Trigonal Rb2Pb2AsBi from first principles

This crystal was derived from Rb2Sn2SbBi (P3m1) by replacing Sb by As, then replacing Sn by Pb.

Method
Structure relaxed by HSE06 in the program VASP. Relaxed separately: r2SCAN (VASP), the machine-learned potential PET-MAD-S 1.6 and LAK (VASP).

Computing times, on virtual CPUs of a shared AMD EPYC server
Method | k-points | One run
HSE06 (VASP) | 3×3×1 | 8.2 min on 1 CPU
r2SCAN (VASP) | 7×7×2 | 4.3 min on 1 CPU
LAK (VASP) | 7×7×2 | 4.4 min on 2 CPUs
TM (VASP) | 7×7×2 | 6.9 min on 8 CPUs
HSE12s (VASP) | 4×4×1 | 3.6 min on 2 CPUs
PET-MAD-S 1.6 | n/a | under 1 s on 1 CPU
One run is the wall time to compute the 6-atom cell from scratch, at fixed geometry with those k-points, plus any analysis of its bands, orbitals and charges, which differs between methods. Semilocal runs correct the energies, forces and stresses of HSE06 (VASP) for a coarse k-mesh, and a single run's time leaves them out.

Spin-orbit coupling is left out of the properties listed below, though the crystal holds Bi and Pb. Optical values are for the mean permittivity over polarisations, from direct transitions, broadened by 0.1 eV or more, and lack excitons, local fields and phonons. They have a k-mesh of their own (12×12×4), which can leave them a few per cent off. For HSE06 they come from its own bands, often on a coarser mesh. The onset of absorption is not the band gap. In tests on known crystals, it was typically 23% too low in PBEsol and 8% too low in r2SCAN, but 9% too high with the hybrid HSE06. In tests on known crystals, the index and extinction at 193 nm were typically 0.1 off, and at times 0.6. A method whose gap is too narrow can find absorption in a crystal that is really transparent at that wavelength. The HSE06 k-mesh is coarse, which can put its gap about 0.1 eV off.

Structure
Trigonal, P3m1 (No. 156), with a = 4.534 Å, c = 13.286 Å
Rb 1a (0, 0, 0.0191), 1b (1/3, 2/3, 0.4935)
Pb 1c (2/3, 1/3, 0.2807), 1c (2/3, 1/3, 0.8003)
As 1b (1/3, 2/3, 0.1875)
Bi 1a (0, 0, 0.6859)

Properties
Property | HSE06 | r2SCAN | PET-MAD-S 1.6 | LAK
Band gap (eV) | 0.50 | 0.33 | n/a | 0.49
Formation energy (eV/atom) | −0.319 | −0.407 | −0.421 | −0.411
Volume per atom (Å³) | 39.42 | 39.19 | 38.94 | 41.59
Onset of strong absorption (10 per μm), in eV | 1.28 | 1.10 | n/a | 1.05
Reflectance at 589 nm (%) | 34.5 | 36.9 | n/a | 35.9
Refractive index at 589 nm | 3.41 | 3.48 | n/a | 3.42
Extinction coefficient at 193 nm | 1.58 | 1.22 | n/a | 1.18
Bulk modulus (GPa) | n/a | n/a | 21 | n/a
Harmonic-mean electron mass (m_e) | n/a | 0.288 | n/a | 0.377

In HSE06 the gap is nearly direct. With 4×4×2 k-points in place of 3×3×1, HSE06 gives a band gap of 0.45 eV.

Stability
At 0 K, PBEsol in the program VASP finds no imaginary vibration at the zone centre.